Crystal record: Ti2N2ClBr (R3m)

The starting structure is that of ZrNCl (R-3m), with Zr replaced by Ti and half of the Cl replaced by Br in one ordered arrangement.

Structure relaxed by PBE+D3(BJ) in the program VASP. Also run on that structure: rSCAN (VASP). Relaxed separately: the machine-learned potential PET-OMat-S+D3(BJ).

Computing times, on virtual CPUs of a shared server
Method | k-points | One run
PBE+D3(BJ) (VASP) | 9×9×9 | 2.7 min on 1 CPU
rSCAN (VASP) | 9×9×9 | 8.4 min on 1 CPU
PET-OMat-S+D3(BJ) | n/a | under 1 s on 1 CPU
One run is the wall time to compute the 6-atom cell from scratch, at fixed geometry with those k-points, plus any analysis of its bands, orbitals and charges, which differs between methods.

The formation energy's elemental references include the Br2 molecule. In PBE+D3(BJ), the conduction edge lies off the points of symmetry and was only roughly located, which at times puts the electron mass 10% or more off.

The crystal is trigonal, R3m (No. 160, hexagonal axes), with a = 3.397 Å, c = 27.562 Å. Its sites are N 3a (0, 0, 0.1973), 3a (0, 0, 0.8047); Cl 3a (0, 0, 0.6080); Ti 3a (0, 0, 0.1239), 3a (0, 0, 0.8780); Br 3a (0, 0, 0.3880).

At 0 K, PET-OMat-S+D3(BJ) finds no imaginary vibration in a supercell of 24 atoms.

Band gap (eV): PBE+D3(BJ) gives 0.67, rSCAN gives 0.84
Formation energy (eV/atom): PBE+D3(BJ) gives −1.551, PET-OMat-S+D3(BJ) gives −1.611
Volume per atom (Å³): PBE+D3(BJ) gives 15.30, PET-OMat-S+D3(BJ) gives 15.30
Bulk modulus (GPa): PET-OMat-S+D3(BJ) gives 53
Harmonic-mean electron mass (m_e): PBE+D3(BJ) gives 1.369
Harmonic-mean hole mass (m_e): PBE+D3(BJ) gives 0.97

In PBE+D3(BJ) the gap is indirect; the conduction edge is mainly Ti d. Local-orbital LDA in the program SIESTA disagrees on the formation energy, giving −2.027 eV/atom.